Relaxed structures: InAl4PSb4

In InAl4PSb4, one Sb atom in 12 was replaced by As, Se or Bi. All runs used one cell of 30 atoms, in which the atoms and the lattice relaxed.

As substituting for Sb in InAl4PSb4 (I-4), 1 in 12, relaxed in r2SCAN:
30
Lattice="-9.5809 0.0114 0.0006 0.0114 -9.5788 -0.0046 -4.7854 -4.7793 9.1021" pbc="T T T"
In -0.033 -9.475 0.068
Al -5.66 -7.814 0.139
Al -3.891 -1.768 0.138
Sb -6.871 -5.805 1.426
Sb -2.741 -3.806 1.438
P -4.72 -9.556 1.515
As -1.019 -7.521 1.594
Sb -8.561 -1.99 1.6
Al -2.902 -8.628 2.826
Al -6.505 -10.431 2.892
In -4.814 -4.794 3.045
Al -8.806 -6.587 3.082
Al -10.463 -3.015 3.173
Sb -11.593 -10.556 4.448
Sb -7.545 -8.524 4.439
P -9.599 -4.806 4.522
Sb -3.751 -6.85 4.617
Sb -5.812 -2.729 4.638
Al -11.354 -5.65 5.935
Al -7.83 -3.925 5.908
In -9.542 -9.579 6.086
Al -3.886 -11.307 6.194
Al -5.67 -7.823 6.208
Sb -12.328 -13.312 7.512
Sb -6.805 -5.787 7.513
P -4.803 -9.593 7.609
Sb -8.519 -11.643 7.678
Sb -10.59 -7.517 7.665
Al -6.503 -10.555 9.05
Al -12.62 -8.655 8.957

As substituting for Sb in InAl4PSb4 (I-4), 1 in 12, relaxed in PBEsol:
30
Lattice="-9.5462 0.0111 0.0006 0.0111 -9.5431 -0.0044 -4.7681 -4.7618 9.0723" pbc="T T T"
In -0.032 -9.439 0.068
Al -5.641 -7.786 0.144
Al -3.876 -1.761 0.14
Sb -6.847 -5.78 1.422
Sb -2.732 -3.796 1.433
P -4.701 -9.522 1.511
As -1.013 -7.494 1.586
Sb -8.531 -1.982 1.596
Al -2.891 -8.596 2.812
Al -6.479 -10.392 2.88
In -4.798 -4.777 3.038
Al -8.775 -6.562 3.074
Al -10.427 -3.005 3.165
Sb -11.552 -10.514 4.433
Sb -7.517 -8.492 4.424
P -9.565 -4.79 4.505
Sb -3.74 -6.828 4.602
Sb -5.79 -2.717 4.626
Al -11.313 -5.629 5.913
Al -7.804 -3.912 5.884
In -9.505 -9.544 6.066
Al -3.87 -11.262 6.178
Al -5.652 -7.796 6.192
Sb -12.282 -13.264 7.489
Sb -6.78 -5.763 7.489
P -4.789 -9.557 7.585
Sb -10.549 -7.489 7.638
Sb -8.49 -11.603 7.652
Al -12.576 -8.62 8.924
Al -6.479 -10.518 9.016

Se substituting for Sb in InAl4PSb4 (I-4), 1 in 12, relaxed in r2SCAN:
30
Lattice="-9.5671 -0.003 0.0134 -0.0031 -9.6261 -0.0407 -4.7978 -4.7758 9.1153" pbc="T T T"
Al -5.662 -7.868 0.131
Al -3.895 -1.785 0.142
Sb -6.878 -5.842 1.398
Sb -2.742 -3.819 1.447
P -4.717 -9.61 1.493
Se -1.029 -7.518 1.607
Sb -8.54 -2.032 1.612
Al -6.514 -10.476 2.859
Al -2.965 -8.692 2.871
In -4.839 -4.809 3.033
Al -8.757 -6.549 3.129
Al -10.454 -3.025 3.184
Sb -7.565 -8.574 4.41
Sb -11.574 -10.617 4.458
P -9.598 -4.803 4.542
Sb -3.762 -6.858 4.61
Sb -5.813 -2.733 4.641
Al -7.83 -3.917 5.921
Al -11.345 -5.668 5.951
In -9.535 -9.61 6.111
Al -3.91 -11.351 6.169
Al -5.69 -7.86 6.178
Sb -12.32 -13.371 7.49
Sb -6.859 -5.843 7.474
P -4.817 -9.626 7.585
Sb -8.517 -11.695 7.692
Sb -10.597 -7.544 7.677
Al -6.54 -10.509 9.017
Al -12.639 -8.675 8.953
In -4.839 -4.773 9.095

Se substituting for Sb in InAl4PSb4 (I-4), 1 in 12, relaxed in PBEsol:
30
Lattice="-9.5381 0.0008 0.0211 0.0008 -9.5792 -0.0343 -4.7887 -4.7566 9.0906" pbc="T T T"
Al -5.642 -7.827 0.148
Al -3.881 -1.776 0.154
Sb -6.859 -5.807 1.398
Sb -2.737 -3.81 1.447
P -4.698 -9.563 1.501
Se -1.019 -7.502 1.592
Sb -8.517 -2.015 1.622
Al -6.486 -10.42 2.861
Al -2.947 -8.647 2.865
In -4.828 -4.787 3.032
Al -8.732 -6.522 3.123
Al -10.428 -3.009 3.186
Sb -7.542 -8.53 4.411
Sb -11.536 -10.561 4.464
P -9.574 -4.785 4.531
Sb -3.757 -6.828 4.604
Sb -5.797 -2.718 4.633
Al -11.313 -5.64 5.939
Al -7.813 -3.901 5.899
In -9.503 -9.561 6.108
Al -3.898 -11.289 6.159
Al -5.675 -7.821 6.174
Sb -12.28 -13.3 7.48
Sb -6.845 -5.81 7.465
P -4.809 -9.58 7.571
Sb -8.499 -11.647 7.675
Sb -10.568 -7.505 7.664
Al -12.609 -8.625 8.934
Al -6.521 -10.473 8.993
In -4.818 -4.751 9.066

Bi substituting for Sb in InAl4PSb4 (I-4), 1 in 12, relaxed in r2SCAN:
30
Lattice="-9.6468 -0.0045 -0.0002 -0.0045 -9.6494 0.0018 -4.8255 -4.8287 9.1716" pbc="T T T"
Al -5.717 -7.883 0.14
Al -3.94 -1.767 0.14
Sb -6.874 -5.856 1.446
Sb -2.763 -3.784 1.443
P -4.849 -9.658 1.529
Bi -1.035 -7.583 1.623
Sb -8.62 -2.08 1.612
Al -6.61 -10.55 2.918
Al -3.102 -8.787 2.943
In -4.816 -4.824 3.052
Al -8.716 -6.58 3.232
Al -10.535 -3.062 3.197
Sb -11.718 -10.695 4.508
Sb -7.583 -8.634 4.512
P -9.64 -4.82 4.596
Sb -3.801 -6.881 4.673
Sb -5.851 -2.77 4.668
Al -11.412 -5.722 5.972
Al -7.874 -3.931 5.982
In -9.66 -9.651 6.109
Al -3.942 -11.432 6.258
Al -5.713 -7.878 6.254
Sb -12.41 -13.46 7.556
P -4.818 -9.645 7.633
Sb -6.895 -5.862 7.555
Sb -8.631 -11.706 7.725
Sb -10.68 -7.595 7.728
Al -6.609 -10.505 8.999
Al -12.699 -8.775 9.033
In -14.46 -4.865 9.149

Bi substituting for Sb in InAl4PSb4 (I-4), 1 in 12, relaxed in PBEsol:
30
Lattice="-9.6099 -0.0046 -0.0002 -0.0046 -9.6131 0.0019 -4.807 -4.8107 9.141" pbc="T T T"
Al -5.696 -7.854 0.142
Al -3.925 -1.759 0.144
Sb -6.848 -5.833 1.441
Sb -2.751 -3.771 1.437
P -4.833 -9.622 1.523
Bi -1.029 -7.552 1.62
Sb -8.59 -2.075 1.606
Al -6.586 -10.512 2.904
Al -3.094 -8.755 2.931
In -4.797 -4.805 3.04
Al -8.679 -6.554 3.227
Al -10.496 -3.052 3.19
Sb -11.675 -10.655 4.494
Sb -7.552 -8.605 4.498
P -9.603 -4.801 4.582
Sb -3.788 -6.855 4.658
Sb -5.827 -2.759 4.651
Al -11.366 -5.703 5.948
Al -7.844 -3.914 5.959
In -9.624 -9.615 6.089
Al -3.926 -11.389 6.242
Al -5.691 -7.849 6.237
Sb -12.362 -13.412 7.531
Sb -6.87 -5.838 7.53
P -4.798 -9.609 7.607
Sb -8.601 -11.662 7.699
Sb -10.637 -7.566 7.702
Al -6.583 -10.464 8.964
Al -12.651 -8.742 8.999
In -4.795 -4.843 9.119
